Computed properties of CaScSn6 (P4/mmm)

CaScSn6 was modelled from CaScIn6 (P4/mmm) by replacing In by Sn.

The geometry is from r2SCAN (VASP, 450 eV cutoff) under symmetry constraints. Single-point runs followed with TPSS (VASP). Values from PBEsol (VASP) and the machine-learned potential PET-OMat-S follow a separate relaxation.

Computing times, on virtual CPUs of a shared Intel Xeon server
Method | k-points | One run
r2SCAN (VASP) | 8×8×4 | not given
r2SCAN (GPAW) | 8×8×4 | 5.9 min on 8 CPUs
PBEsol (VASP) | 8×8×4 | not given
TPSS (VASP) | 8×8×4 | not given
PET-OMat-S | n/a | under 1 s on 1 CPU
One run is the wall time to compute the 8-atom cell from scratch, at fixed geometry with those k-points, plus any analysis of its bands, orbitals and charges, which differs between methods.

The density of states is a broadened average over interpolated bands, and can be 20% or more from the value at the Fermi level itself.

{"space_group": "P4/mmm (No. 123)", "abc_angstrom": [4.688, 4.688, 9.263], "angles": [90, 90, 90], "sites": [["Ca", "1a", 0, 0, 0], ["Sc", "1b", 0, 0, 0.5], ["Sn", "1c", 0.5, 0.5, 0], ["Sn", "1d", 0.5, 0.5, 0.5], ["Sn", "4i", 0, 0.5, 0.2589]]}

Method | Formation energy (eV/atom) | Volume per atom (Å³) | Bulk modulus (GPa) | Density of states at E_F (states/eV per atom)
r2SCAN | −0.299 | 25.45 | n/a | 0.38
PBEsol | −0.420 | 24.66 | n/a | 0.43
PET-OMat-S | −0.341 | 26.06 | 48 | n/a
TPSS | n/a | n/a | n/a | 0.45

It has no band gap in r2SCAN, and the states at the Fermi level are mainly Sn p and Sc d.

At 0 K, PET-OMat-S finds a vibration that is very soft or unstable.